Crystal record: Rb2AgAuH6 (I4/mmm)

The starting structure is a calculated one, made by putting other elements into a structure from the Materials Project or the Crystallography Open Database and relaxing it with the learned potential PET-OMat.

The geometry is from HSE06 (our DFT code, 420 eV cutoff) under symmetry constraints. Single-point runs followed with MS-PBEl (VASP) and LAK (VASP). Values from r2SCAN (our DFT code) follow a separate relaxation.

Computing times, on virtual CPUs of a shared AMD EPYC server
Method | k-points | One run
HSE06 (our DFT code) | 6×6×6 | 69 s on 4 CPUs
HSE06 (VASP) | 3×3×3 | not given
r2SCAN (our DFT code) | 6×6×6 | 34 s on 1 CPU
MS-PBEl (VASP) | 6×6×6 | not given
LAK (VASP) | 6×6×6 | not given
HISS (our DFT code) | 3×3×3 | 42 s on 1 CPU
One run is the wall time to compute the 10-atom cell from scratch, at fixed geometry with those k-points, plus any analysis of its bands, orbitals and charges, which differs between methods. Semilocal runs correct the energies, forces and stresses of HSE06 (VASP) and HISS (our DFT code) for a coarse k-mesh, and a single run's time leaves them out.

MS-PBEl is a meta-GGA “made simple”, meant for molecules on metals. MS-PBEl typically makes a semiconductor's gap 0.7 eV too narrow.

The crystal is tetragonal (I4/mmm). Its primitive cell in fractional coordinates:
a, b, c = 6.312, 6.312, 6.312 Å; α, β, γ = 122.33°, 122.33°, 86.01°
H 0.1852 0.1852 0
H 0.8148 0.8148 0
H 0.3095 0.3095 0.619
H 0.6905 0.6905 0.381
H 0.3095 0.6905 0
H 0.6905 0.3095 0
Rb 0.75 0.25 0.5
Rb 0.25 0.75 0.5
Ag 0 0 0
Au 0.5 0.5 0

Property | HSE06 | r2SCAN | MS-PBEl | LAK
Band gap (eV) | 3.13 | 2.28 | 2.55 | 2.58
Formation energy (eV/atom) | −0.124 | −0.171 | n/a | n/a
Volume per atom (Å³) | 17.11 | 16.18 | n/a | n/a
Harmonic-mean hole mass (m_e) | n/a | 0.40 | 0.48 | 0.48

In HSE06 the gap is indirect. The machine-learned potential SevenNet-0 has no result, as it relaxes the parent to another structure.

At 0 K, PBEsol in our DFT code finds no imaginary vibration at the zone centre.